In4AlAsN2Sb2 (Cm)

This crystal was derived from In4GaAs3Sb2 (Cm; itself made from InAs by substitution) by replacing Ga by Al, then replacing 66.7% of the As by N in an ordered pattern.

Method
r2SCAN: meta-GGA DFT (our DFT code), gave the structure
PBEsol: plane-wave DFT (our DFT code), relaxed for itself
PET-OMat-S: machine-learned potential, relaxed for itself

Computing times, on virtual CPUs of a shared Intel Xeon server
Method | k-points | One run
r2SCAN (our DFT code) | 8×8×8 | 3.1 min on 12 CPUs
r2SCAN (VASP) | 8×8×8 | not given
PBEsol (our DFT code) | 8×8×8 | 4.8 min on 6 CPUs
HSEsol+SOC (our DFT code) | 5×5×5 | 10 min on 16 CPUs
HSE06 (our DFT code) | 8×8×8 | 4.7 min on 16 CPUs
PET-OMat-S | n/a | 2.6 s on 1 CPU
One run is the wall time to compute the 10-atom cell from scratch, at fixed geometry with those k-points, plus any analysis of its bands, orbitals and charges, which differs between methods.

The density of states is a broadened average over interpolated bands, and can be 20% or more from the value at the Fermi level itself.

Structure
{"space_group": "Cm (No. 8)", "abc_angstrom": [13.71, 3.991, 9.77], "angles": [90, 119.6, 90], "sites": [["Al", "2a", 0.5917, 0, 0.2033], ["As", "2a", 0.0049, 0, 0.0362], ["N", "2a", 0.1973, 0, 0.7694], ["N", "2a", 0.6008, 0, 0.4008], ["In", "2a", 0.0493, 0, 0.7995], ["In", "2a", 0.1714, 0, 0.5297], ["In", "2a", 0.4259, 0, 0.3472], ["In", "2a", 0.7792, 0, 0.882], ["Sb", "2a", 0.4029, 0, 0.6113], ["Sb", "2a", 0.7765, 0, 0.1708]]}

Properties
Property | r2SCAN | PBEsol | PET-OMat-S
Formation energy (eV/atom) | −0.111 | 0.002 | −0.011
Volume per atom (Å³) | 23.24 | 22.89 | 23.87
Bulk modulus (GPa) | n/a | n/a | 61
Density of states within 0.4 eV of E_F (states/eV per atom) | 0.13 | 0.16 | n/a

It has no band gap in r2SCAN. It has none in HSE06 either.

Stability
At 0 K, PET-OMat-S finds no imaginary vibration in a supercell of 80 atoms.